Crystal record: CuGaSSe (Pmm2)

This crystal was derived from CuGaSSe (I212121; itself made from CuGaSe2 by substitution) by rearranging the Cu and Ga atoms into a pattern of space group Pmm2.

How was it computed?
The geometry is from PBE (GPAW, 550 eV cutoff) under symmetry constraints. Single-point runs followed with MS2 (GPAW). Values from the machine-learned potential PET-OMAD-S+D3(BJ) follow a separate relaxation.

Computing times, on virtual CPUs of a shared server
Method | k-points | One run
PBE (GPAW) | 7×7×5 | 72 s on 2 CPUs
MS2 (GPAW) | 7×7×5 | 5.5 min on 2 CPUs
PET-OMAD-S+D3(BJ) | n/a | under 1 s on 1 CPU
One run is the wall time to compute the 4-atom cell from scratch, at fixed geometry with those k-points, plus any analysis of its bands, orbitals and charges, which differs between methods.

The formation energy's elemental references include the S8 molecule.

What does the calculation predict?
Band gap (eV): PBE gives 0.02, MS2 gives 0.21
Formation energy (eV/atom): PBE gives −0.519, PET-OMAD-S+D3(BJ) gives −0.517
Volume per atom (Å³): PBE gives 21.05, PET-OMAD-S+D3(BJ) gives 19.18
Bulk modulus (GPa): PET-OMAD-S+D3(BJ) gives 82

The PBE gap is so narrow that the bands may be crossed or inverted.

What is known of its stability?
At 0 K, PET-OMAD-S+D3(BJ) finds no imaginary vibration in a supercell of 32 atoms.

Where are the atoms?
The crystal is orthorhombic (Pmm2). Its primitive cell in POSCAR format:
CuGaSSe
1.0
-3.8573 0 0
0 -3.9134 0
0 0 5.5781
S Cu Ga Se
1 1 1 1
Direct
0.7477 0.7477 0.4876
0.7477 0.2477 0.2722
0.2477 0.7477 0.7367
0.2477 0.2477 0.0035

Ga has 2 S at 2.38 and 2 Se at 2.46 Å; Cu has 2 S at 2.30 and 2 Se at 2.44 Å.